Relaxed structures: InVP2I2

In InVP2I2, every I atom was replaced by Cl or Br. Each began in the structure of InVP2I2, and the atoms and the lattice relaxed within its symmetry.

InVP2Br2 (Pm), held on the lattice of InVP2I2, relaxed in PBE+D3(BJ) (VASP):
{"group": "Pm", "cell": {"a": 5.92, "b": 3.76, "c": 6.7, "beta": 91.04}, "sites": [["Br", "1a", 0.763, 0, 0.6811], ["Br", "1b", 0.228, 0.5, 0.8767], ["In", "1b", 0.0273, 0.5, 0.4548], ["P", "1a", 0.2626, 0, 0.2973], ["P", "1b", 0.7512, 0.5, 0.1289], ["V", "1a", 0.9679, 0, 0.0612]]}
